Magnetic moments of Sr2NiGaF9 (P21)

The starting structure is that of Ba2CuAlF9 (P21), with Cu replaced by Ni, Al replaced by Ga, and Ba replaced by Sr.

VASP relaxed the atoms and the lattice in PBE+U, with PBE PAW potentials (F, Ni_pv, Ga_d, Sr_sv), a 520 eV cutoff, Gaussian smearing of 0.05 eV, U = 6.2 eV on Ni d and 4×3×3 k-points along the computed cell's own vectors. r2SCAN was run once at that geometry, with no U, from the same starting spins. The spins are collinear and spin–orbit coupling is left out, so no moment has an orbital part. An atom's moment is the part within a sphere round it, so the atoms' moments needn't add up to the cell's. In a test, such moments on V to Ni lay typically 0.2 to 0.4 μB from measured ordered moments. In a test, a search of spin orders like the one below ended with antiparallel spins for three in four known antiferromagnets, and with parallel ones for seven in eight ferromagnets.

Computing times, on virtual CPUs of a shared Intel Xeon server
Method | k-points | Work | Runs | Total CPU time
PBE+U (VASP) | 4×3×3 | 1 cell of 26 atoms, relaxed | 3 | 3.4 h
r2SCAN (VASP) | 4×3×3 | 1 cell of 26 atoms, fixed geometry | 1 | 2.3 h
A total includes any relaxation, mostly from another method's geometry, and further runs for band edges, spin states, other properties or references, whose cells and meshes can differ.

The PBE+U formation energy is against the pure elements, each relaxed by the same method but with no U on Ni. It includes the fitted corrections of Wang et al. (2021) that the Materials Project uses: −0.462 eV for each F and −2.541 eV for each Ni. In a test on known compounds, such values lay typically 0.05 eV per atom from measured enthalpies, and over 0.18 in one case of ten. It doesn't show whether the crystal is stable against other compounds.

The crystal is monoclinic (P21). Its 26-atom cell in extended XYZ format, in Å:
26
Lattice="5.5978 0 -0.0664 0 7.4936 0 -0.2659 0 8.6892" pbc="T T T"
F 0.217 6.519 1.447
F 5.115 2.772 7.176
F 5.474 1.636 2.574
F -0.142 5.383 6.049
F 3.057 5.833 1.586
F 2.275 2.086 7.037
F 2.854 1.172 2.458
F 2.478 4.919 6.165
F 0.9 3.937 0.643
F 4.431 0.19 7.979
F 4.035 2.411 4.665
F 1.297 6.157 3.957
F 5.09 4.287 3.112
F 0.242 0.54 5.511
F 3.739 3.137 0.912
F 1.593 6.884 7.711
F 2.304 3.679 3.242
F 3.028 7.426 5.38
Ni 1.332 5.067 2.161
Ni 4 1.32 6.462
Ga 3.922 2.754 2.718
Ga 1.41 6.501 5.905
Sr 4.178 5.156 8.249
Sr 1.154 1.409 0.374
Sr 0.951 3.12 5.298
Sr 4.38 6.867 3.325

Spin moments in μB, in the same order of atoms:
PBE+U: 0.03 0.03 0.00 0.00 0.03 0.03 0.00 0.00 0.03 0.03 0.02 0.02 0.02 0.02 0.00 0.00 0.02 0.02 1.83 1.83 0.00 0.00 0.00 0.00 0.00 0.00
r2SCAN: 0.04 0.04 0.00 0.00 0.04 0.04 0.00 0.00 0.05 0.05 0.02 0.02 0.02 0.02 0.00 0.00 0.03 0.03 1.76 1.76 0.00 0.00 0.00 0.00 0.00 0.00

Property | Method and value
Net spin moment of the 26-atom cell | PBE+U gives 4.00 μB, r2SCAN gives 4.00 μB
Formation energy | PBE+U gives −3.396 eV/atom
Volume | PBE+U gives 14.01 Å³ per atom

In PBE+U the state given has parallel spins, and a gap at the computed k-points. Its spins started with sizes of 3 μB on Ni. The crystal was first relaxed from a start with parallel spins, and one other pattern of signs was then tried at that geometry. The first state is the one given. The other had antiparallel spins that cancel, and lay within 1 meV per atom of Ni of it, above or below. So small a difference leaves the true order open. The relaxation kept the symmetry of the atoms and their starting spins. Any distortions of under 0.02 Å were then averaged out.